Relaxed structures: MgHgZnO3

In MgHgZnO3 at 8 GPa, every Mg atom was replaced by Ca, Cu or Sn. Each began in the structure of MgHgZnO3, and the atoms and the lattice relaxed at 8 GPa within its symmetry.

CaHgZnO3 (Cm), at 8 GPa, relaxed in PBEsol (VASP):
{"group": "Cm", "cell": {"a": 13.593, "b": 3.332, "c": 3.339, "beta": 103.71}, "sites": [["Ca", "2a", 0.3327, 0, 0.4507], ["Hg", "2a", 0.0003, 0, 0.1102], ["O", "2a", 0.0129, 0.5, 0.6412], ["O", "2a", 0.1679, 0, 0.3757], ["O", "2a", 0.3199, 0.5, 0.9525], ["Zn", "2a", 0.1662, 0.5, 0.7197]]}

CuHgZnO3 (Cm), at 8 GPa, relaxed in PBEsol (VASP):
{"group": "Cm", "cell": {"a": 10.385, "b": 4.009, "c": 3.284, "beta": 107.93}, "sites": [["Cu", "2a", 0.1764, 0.5, 0.6427], ["Hg", "2a", 0.4998, 0.5, 0.0461], ["O", "2a", 0.0045, 0.5, 0.7496], ["O", "2a", 0.195, 0, 0.6861], ["O", "2a", 0.3021, 0.5, 0.3193], ["Zn", "2a", 0.3223, 0, 0.3063]]}

SnHgZnO3 (Cm), at 8 GPa, relaxed in PBEsol (VASP):
{"group": "Cm", "cell": {"a": 11.181, "b": 3.567, "c": 4.075, "beta": 109.23}, "sites": [["Hg", "2a", 0.496, 0.5, 0.9941], ["O", "2a", 0.0037, 0.5, 0.6175], ["O", "2a", 0.2371, 0.5, 0.1661], ["O", "2a", 0.2582, 0, 0.6712], ["Sn", "2a", 0.3375, 0, 0.2288], ["Zn", "2a", 0.1675, 0.5, 0.5723]]}
